Relaxed structures: TiSe

In TiSe, every Ti atom was replaced by V, Cr, Mn or Hf. Each began in the structure of TiSe, and the atoms and the lattice relaxed within its symmetry.

TiSe (Pnma), relaxed in r2SCAN (VASP):
{"group": "Pnma", "cell": {"a": 6.466, "b": 3.482, "c": 6.242}, "sites": [["Se", "4c", 0.2162, 0.25, 0.5823], ["Ti", "4c", 0.0053, 0.25, 0.192]]}

CrSe (Cmcm), spin-polarized, relaxed in r2SCAN (VASP):
{"group": "Cmcm", "cell": {"a": 3.783, "b": 6.544, "c": 6.227}, "sites": [["Cr", "4a", 0, 0, 0], ["Se", "4c", 0, 0.3332, 0.75]]}

CrSe (started in Cmcm), spin-polarized, relaxed in PBEsol (Quantum ESPRESSO):
{"group": "P6_3/mmc", "cell": {"a": 3.678, "c": 5.842}, "sites": [["Cr", "2a", 0, 0, 0], ["Se", "2d", "1/3", "2/3", 0.75]]}

MnSe (Cmcm), spin-polarized, not the ground state, relaxed in r2SCAN (VASP):
{"group": "Cmcm", "cell": {"a": 3.863, "b": 6.686, "c": 6.404}, "sites": [["Mn", "4a", 0, 0, 0], ["Se", "4c", 0, 0.3334, 0.75]]}

MnSe (Cmcm), spin-polarized, not the ground state, relaxed in PBEsol (Quantum ESPRESSO) (doubtful: it relaxed to a cell whose proportions differ from the given one's by over 8%):
{"group": "Cmcm", "cell": {"a": 3.764, "b": 6.522, "c": 5.687}, "sites": [["Mn", "4a", 0, 0, 0], ["Se", "4c", 0, 0.3335, 0.25]]}

HfSe (Cmcm), relaxed in r2SCAN (VASP):
{"group": "Cmcm", "cell": {"a": 3.443, "b": 5.975, "c": 7.429}, "sites": [["Hf", "4a", 0, 0, 0], ["Se", "4c", 0, 0.3331, 0.25]]}

HfSe (Cmcm), relaxed in PBEsol (Quantum ESPRESSO):
{"group": "Cmcm", "cell": {"a": 3.409, "b": 5.913, "c": 7.4}, "sites": [["Hf", "4b", 0, 0.5, 0], ["Se", "4c", 0, 0.1669, 0.25]]}

MnSe (Cmcm), held on the lattice of TiSe, spin-polarized, relaxed in r2SCAN (VASP):
{"group": "Cmcm", "cell": {"a": 3.482, "b": 6.242, "c": 6.467}, "sites": [["Mn", "4a", 0, 0, 0], ["Se", "4c", 0, 0.3298, 0.25]]}

MnSe (Cmcm), held on the lattice of TiSe, spin-polarized, relaxed in PBEsol (Quantum ESPRESSO):
{"group": "Cmcm", "cell": {"a": 3.409, "b": 6.174, "c": 6.398}, "sites": [["Mn", "4a", 0, 0, 0], ["Se", "4c", 0, 0.3312, 0.25]]}
